MgCo3V4O12 (C2/m)

The starting structure is that of CaMn3V4O12 (Im-3), with Mn replaced by Co, and Ca replaced by Mg.

VASP relaxed the atoms and the lattice in PBE+U, with PBE PAW potentials (O, Mg, V_pv, Co), a 520 eV cutoff, Gaussian smearing of 0.05 eV, U = 3.25 eV on V d, U = 3.32 eV on Co d and 4×4×4 k-points along the computed cell's own vectors. The spins are collinear and spin–orbit coupling is left out, so no moment has an orbital part. An atom's moment is the part within a sphere round it, so the atoms' moments needn't add up to the cell's. In a test, such moments on V to Ni lay typically 0.2 to 0.4 μB from measured ordered moments. In a test, a search of spin orders like the one below ended with antiparallel spins for three in four known antiferromagnets, and with parallel ones for seven in eight ferromagnets.

Computing times, on virtual CPUs of a shared Intel Xeon server
Method | k-points | Work | Runs | Total CPU time
PBE+U (VASP) | 4×4×4 | 1 cell of 20 atoms, relaxed | 52 | 52 h
A total includes any relaxation, mostly from another method's geometry, and further runs for band edges, spin states, other properties or references, whose cells and meshes can differ.

The relaxed crystal lies within 0.1 Å of the higher symmetry Im-3. In a test of crystals so near a higher symmetry, about one in twenty had stopped over 1 meV per atom short of its minimum. The PBE+U formation energy is against the pure elements, each relaxed by the same method but with no U on V or Co. It includes the fitted corrections of Wang et al. (2021) that the Materials Project uses: −0.687 eV for each O, −1.700 eV for each V and −1.638 eV for each Co. In a test on known compounds, such values lay typically 0.05 eV per atom from measured enthalpies, and over 0.18 in one case of ten. It doesn't show whether the crystal is stable against other compounds.

The crystal is monoclinic (C2/m). Its 20-atom cell in extended XYZ format, in Å:
20
Lattice="-3.667 3.7142 3.6893 3.7179 -3.7142 3.7402 3.667 3.7142 -3.6893" pbc="T T T"
O 2.38 1.512 3.744
O 1.338 5.226 -0.004
O 2.38 -1.512 3.744
O 1.338 2.202 -0.004
O 1.477 3.714 2.377
O 5.207 0 1.39
O -1.489 3.714 2.35
O 2.241 0 1.364
O 3.676 2.366 1.522
O 0.009 1.348 5.212
O 3.708 2.366 -1.471
O 0.042 1.348 2.218
Mg 0 0 0
V 1.833 1.857 -1.845
V -1.833 1.857 1.845
V 1.859 -1.857 1.87
V 1.859 1.857 1.87
Co 0 3.714 0
Co 3.692 0 0.025
Co 0.025 0 3.715

Spin moments in μB, in the same order of atoms:
PBE+U: 0.01 0.01 0.01 0.01 0.03 0.01 0.01 0.03 0.00 0.00 0.00 0.00 0.00 1.06 1.06 −0.99 −0.99 2.66 2.67 −2.66

Net spin moment of the 20-atom cell: PBE+U gives 3.00 μB
Formation energy: PBE+U gives −2.087 eV/atom
Volume: PBE+U gives 10.19 Å³ per atom

In PBE+U the state given has antiparallel spins that don't cancel, and a gap at the computed k-points. Its spins started with sizes of 3 μB on V and 4 μB on Co. The crystal was first relaxed from a start with parallel spins, and two other patterns of signs were then tried at that geometry. The lower lay 73 meV per atom of Co or V below the first state, so it was relaxed in its turn and is the one given. The first had parallel spins, with a net moment of 13.00 μB for this cell. An order that wasn't tried may lie lower. The same was done from low starting moments on Co, which ended 58 meV per atom higher, with up to 1.1 μB on Co. The relaxation kept the symmetry of the atoms and their starting spins. Any distortions of under 0.02 Å were then averaged out. The crystal started in the space group Im-3 and ended in C2/m. That change may belong to this one state at 0 K, and need not be seen in a sample.